Relaxed structures: TiPtS4

One point defect at a time was put into TiPtS4: Pt vacancy; Ti-on-Pt antisite; Pt interstitial. The perfect cell has 24 atoms. Its lattice was held, and the atoms relaxed.

A neutral Pt vacancy in TiPtS4 (P-3m1), 24-atom cell, relaxed in rev-vdW-DF2 (VASP):
23
Lattice="3.4908 -6.0462 0 3.4908 6.0462 0 0 0 10.7425" pbc="T T T"
S 3.483 -4.011 1.376
S 1.732 -0.988 1.38
S 5.23 -0.99 1.389
S 3.467 2.04 1.384
S 2.195 1.133 3.879
S 3.462 -1.992 4.089
S 3.378 4.219 4.3
S 5.69 0.948 4.517
Pt 5.165 -3.125 5.32
Pt 3.594 0 5.423
Pt 5.159 3.134 5.371
S 3.297 -4.466 6.223
S 1.62 -0.827 6.444
S 3.466 2.041 6.653
S 4.89 -1.342 6.861
S 3.484 -1.981 9.346
S 1.732 1.021 9.345
S 5.223 1.024 9.357
S 3.481 4.053 9.353
Ti 3.484 -6.028 10.738
Ti 3.469 -0.009 10.74
Ti 1.764 3.04 10.736
Ti 5.235 3.02 10.738

A neutral Ti-on-Pt antisite in TiPtS4 (P-3m1), 24-atom cell, relaxed in rev-vdW-DF2 (VASP):
24
Lattice="3.4908 -6.0462 0 3.4908 6.0462 0 0 0 10.7425" pbc="T T T"
Ti 3.486 -6.027 0.015
Ti 5.221 -3.021 0.015
Ti 3.49 0.019 0.054
S 3.476 -4.019 1.394
S 1.728 -1.002 1.405
S 5.234 -0.998 1.413
S 3.497 2.05 1.374
S 1.769 1.039 3.92
S 3.441 -2.065 4.119
S 5.17 0.941 4.066
S 3.478 4.015 4.153
Ti 3.625 -5.783 5.386
Pt 5.198 -3.059 5.386
Pt 3.413 -0.043 5.37
Pt 5.211 2.949 5.403
S 5.202 -1.012 6.619
S 1.694 -1.083 6.707
S 3.446 1.963 6.654
S 3.48 -3.98 6.853
S 3.493 -1.978 9.398
S 1.738 1.015 9.378
S 5.225 1.01 9.367
S 3.475 4.048 9.359
Ti 1.738 -3 10.718

A neutral Pt interstitial in TiPtS4 (P-3m1), 24-atom cell, relaxed in rev-vdW-DF2 (VASP):
{"group": "P3m1", "cell": {"a": 6.982, "c": 10.743}, "sites": [["Pt", "1b", "1/3", "2/3", 0.242], ["Pt", "1b", "1/3", "2/3", 0.5168], ["Pt", "3d", 0.3291, 0.1646, 0.5083], ["S", "1a", 0, 0, 0.3874], ["S", "1a", 0, 0, 0.8669], ["S", "1c", "2/3", "1/3", 0.125], ["S", "1c", "2/3", "1/3", 0.6238], ["S", "3d", 0.0017, 0.5009, 0.3888], ["S", "3d", 0.1629, 0.3259, 0.1208], ["S", "3d", 0.1652, 0.3303, 0.6299], ["S", "3d", 0.5002, 0.0005, 0.8615], ["Ti", "1b", "1/3", "2/3", 0.9836], ["Ti", "3d", 0.3394, 0.1697, 0.9939]]}
